Relaxed structures: Ge5Se7

A uniaxial stress strained Ge5Se7 along [100]. Positive strain is tensile. The atoms and the rest of the lattice relaxed, so that the only stress is the imposed one.

Ge5Se7 (C2/m), relaxed in r2SCAN (VASP):
{"group": "C2/m", "cell": {"a": 12.876, "b": 3.722, "c": 12.432, "beta": 101.43}, "sites": [["Ge", "2a", 0, 0, 0], ["Ge", "4i", 0.1332, 0, 0.4578], ["Ge", "4i", 0.1498, 0.5, 0.8266], ["Se", "2d", 0, 0.5, 0.5], ["Se", "4i", 0.0105, 0, 0.7958], ["Se", "4i", 0.1415, 0.5, 0.0318], ["Se", "4i", 0.2276, 0.5, 0.369]]}

Ge5Se7 (C2/m), relaxed in PBEsol (GPAW):
{"group": "C2/m", "cell": {"a": 12.38, "b": 3.739, "c": 11.7, "beta": 103.24}, "sites": [["Ge", "2a", 0, 0, 0], ["Ge", "4i", 0.1283, 0, 0.4429], ["Ge", "4i", 0.1663, 0.5, 0.8236], ["Se", "2d", 0, 0.5, 0.5], ["Se", "4i", 0.0177, 0, 0.7853], ["Se", "4i", 0.1501, 0.5, 0.0413], ["Se", "4i", 0.2302, 0.5, 0.3593]]}

Ge5Se7 (C2/m), +1% uniaxial strain along [100], relaxed in r2SCAN (VASP):
{"group": "C2/m", "cell": {"a": 13.004, "b": 3.714, "c": 12.396, "beta": 101.53}, "sites": [["Ge", "2a", 0, 0, 0], ["Ge", "4i", 0.1334, 0, 0.4587], ["Ge", "4i", 0.1484, 0.5, 0.8262], ["Se", "2d", 0, 0.5, 0.5], ["Se", "4i", 0.0102, 0, 0.7952], ["Se", "4i", 0.1406, 0.5, 0.0321], ["Se", "4i", 0.2264, 0.5, 0.3689]]}

Ge5Se7 (C2/m), +1% uniaxial strain along [100], relaxed in PBEsol (GPAW):
{"group": "C2/m", "cell": {"a": 12.504, "b": 3.727, "c": 11.671, "beta": 103.35}, "sites": [["Ge", "2a", 0, 0, 0], ["Ge", "4i", 0.1286, 0, 0.4439], ["Ge", "4i", 0.1654, 0.5, 0.824], ["Se", "2d", 0, 0.5, 0.5], ["Se", "4i", 0.0179, 0, 0.7848], ["Se", "4i", 0.1494, 0.5, 0.0419], ["Se", "4i", 0.2289, 0.5, 0.3589]]}

Ge5Se7 (C2/m), +2% uniaxial strain along [100], relaxed in r2SCAN (VASP):
{"group": "C2/m", "cell": {"a": 13.133, "b": 3.706, "c": 12.362, "beta": 101.66}, "sites": [["Ge", "2a", 0, 0, 0], ["Ge", "4i", 0.1336, 0, 0.4597], ["Ge", "4i", 0.1471, 0.5, 0.8261], ["Se", "2d", 0, 0.5, 0.5], ["Se", "4i", 0.0101, 0, 0.7947], ["Se", "4i", 0.1396, 0.5, 0.0324], ["Se", "4i", 0.225, 0.5, 0.3687]]}

Ge5Se7 (C2/m), +2% uniaxial strain along [100], relaxed in PBEsol (GPAW):
{"group": "C2/m", "cell": {"a": 12.628, "b": 3.715, "c": 11.65, "beta": 103.47}, "sites": [["Ge", "2a", 0, 0, 0], ["Ge", "4i", 0.1288, 0, 0.4451], ["Ge", "4i", 0.1643, 0.5, 0.8243], ["Se", "2d", 0, 0.5, 0.5], ["Se", "4i", 0.0178, 0, 0.7843], ["Se", "4i", 0.1487, 0.5, 0.0423], ["Se", "4i", 0.2276, 0.5, 0.3587]]}

Ge5Se7 (C2/m), +3% uniaxial strain along [100], relaxed in r2SCAN (VASP):
{"group": "C2/m", "cell": {"a": 13.262, "b": 3.699, "c": 12.331, "beta": 101.81}, "sites": [["Ge", "2a", 0, 0, 0], ["Ge", "4i", 0.1338, 0, 0.4608], ["Ge", "4i", 0.1455, 0.5, 0.8258], ["Se", "2d", 0, 0.5, 0.5], ["Se", "4i", 0.0096, 0, 0.7941], ["Se", "4i", 0.1387, 0.5, 0.0326], ["Se", "4i", 0.2236, 0.5, 0.3685]]}

Ge5Se7 (C2/m), +3% uniaxial strain along [100], relaxed in PBEsol (GPAW):
{"group": "C2/m", "cell": {"a": 12.752, "b": 3.703, "c": 11.637, "beta": 103.64}, "sites": [["Ge", "2a", 0, 0, 0], ["Ge", "4i", 0.129, 0, 0.4462], ["Ge", "4i", 0.1628, 0.5, 0.8244], ["Se", "2d", 0, 0.5, 0.5], ["Se", "4i", 0.0175, 0, 0.7838], ["Se", "4i", 0.1479, 0.5, 0.0425], ["Se", "4i", 0.2261, 0.5, 0.3585]]}

Ge5Se7 (C2/m), +3% uniaxial strain along [100], other dimensions held, relaxed in r2SCAN (VASP):
{"group": "C2/m", "cell": {"a": 13.261, "b": 3.722, "c": 12.444, "beta": 101.8}, "sites": [["Ge", "2a", 0, 0, 0], ["Ge", "4i", 0.1339, 0, 0.4617], ["Ge", "4i", 0.1464, 0.5, 0.8287], ["Se", "2d", 0, 0.5, 0.5], ["Se", "4i", 0.0108, 0, 0.7967], ["Se", "4i", 0.1383, 0.5, 0.0332], ["Se", "4i", 0.2234, 0.5, 0.3698]]}

Ge5Se7 (C2/m), +3% uniaxial strain along [100], other dimensions held, relaxed in PBEsol (GPAW):
{"group": "C2/m", "cell": {"a": 12.752, "b": 3.739, "c": 11.719, "beta": 103.64}, "sites": [["Ge", "2a", 0, 0, 0], ["Ge", "4i", 0.129, 0, 0.4468], ["Ge", "4i", 0.1628, 0.5, 0.8264], ["Se", "2d", 0, 0.5, 0.5], ["Se", "4i", 0.018, 0, 0.786], ["Se", "4i", 0.1472, 0.5, 0.0427], ["Se", "4i", 0.2261, 0.5, 0.36]]}
